Orthorhombic Er9V4B from first principles

The starting structure is that of Zr9Mo4B (P63/mmc), with Zr replaced by Er, and Mo replaced by V.

Method
VASP relaxed the atoms and the lattice in PBE, with PBE PAW potentials (B, V_pv, Er_3), a 520 eV cutoff, Gaussian smearing of 0.1 eV and 4×4×3 k-points along the computed cell's own vectors. The spins are collinear and spin–orbit coupling is left out, so no moment has an orbital part. An atom's moment is the part within a sphere round it, so the atoms' moments needn't add up to the cell's. In a test, such moments on V to Ni lay typically 0.2 to 0.4 μB from measured ordered moments. In a test, a search of spin orders like the one below ended with antiparallel spins for three in four known antiferromagnets, and with parallel ones for seven in eight ferromagnets.

Computing times, on virtual CPUs of a shared Intel Xeon server
Method | k-points | Work | Runs | Total CPU time
PBE (VASP) | 4×4×3 | 1 cell of 28 atoms, relaxed | 9 | 32 h
A total includes any relaxation, mostly from another method's geometry, and further runs for band edges, spin states, other properties or references, whose cells and meshes can differ.

The relaxed crystal lies within 0.1 Å of the higher symmetry P63/mmc. In a test of crystals so near a higher symmetry, about one in twenty had stopped over 1 meV per atom short of its minimum. The 4f electrons of Er are frozen in the core, as in Er³⁺, so no computed moment includes theirs. By Hund's rules the free ion has 9 μB, from spin and orbit together, and a crystal's field can lower that. The PBE formation energy is against the pure elements, each relaxed by the same method, and has no fitted corrections. In a test on known compounds, such values lay typically 0.05 eV per atom from measured enthalpies, and over 0.18 in one case of ten.

Structure
The crystal is orthorhombic (Cmcm). Its 28-atom cell in POSCAR format:
Er9V4B
1.0
9.0337 -0.0155 0
-4.5303 7.8157 0
0 0 9.3731
B V Er
2 8 18
Direct
0.6664 0.3336 0.75
0.3336 0.6664 0.25
0.0872 0.1804 0.75
0.8196 0.9128 0.75
0.0861 0.9139 0.75
0.9128 0.8196 0.25
0.1804 0.0872 0.25
0.9139 0.0861 0.25
0 0 0
0 0 0.5
0.7936 0.5872 0.9375
0.4128 0.2064 0.9375
0.7924 0.2076 0.9383
0.2064 0.4128 0.0625
0.5872 0.7936 0.0625
0.2076 0.7924 0.0617
0.2064 0.4128 0.4375
0.5872 0.7936 0.4375
0.2076 0.7924 0.4383
0.7936 0.5872 0.5625
0.4128 0.2064 0.5625
0.7924 0.2076 0.5617
0.4578 0.9139 0.75
0.0861 0.5422 0.75
0.4566 0.5434 0.75
0.5422 0.0861 0.25
0.9139 0.4578 0.25
0.5434 0.4566 0.25

Spin moments in μB, without the 4f electrons of Er, in the same order of atoms:
PBE: 0.00 0.00 0.98 0.98 −0.58 0.98 0.98 −0.58 −1.23 −1.23 0.03 0.03 −0.01 0.03 0.03 −0.01 0.03 0.03 −0.01 0.03 0.03 −0.01 −0.03 −0.03 0.02 −0.03 −0.03 0.02

Results
Net spin moment of the 28-atom cell, without the 4f electrons of Er: PBE gives 0.52 μB
Formation energy: PBE gives 0.147 eV/atom
Volume: PBE gives 23.61 Å³ per atom

In PBE the state given has antiparallel spins that don't cancel, and no gap or one of under 0.1 eV. Its spins started with sizes of 2.5 μB on V. The crystal was first relaxed from a start with parallel spins, and two other patterns of signs were then tried at that geometry. The lower lay 2 meV per atom of V below the first state, so it was relaxed in its turn and is the one given. The first had antiparallel spins that don't cancel, with a net moment of 1.47 μB for this cell. So small a difference leaves the true order open. The relaxation kept the symmetry of the atoms and their starting spins. Any distortions of under 0.02 Å were then averaged out. The crystal started in the space group P63/mmc and ended in Cmcm. That change may belong to this one state at 0 K, and need not be seen in a sample.

As the formation energy is positive, the crystal is unstable against its elements in this method.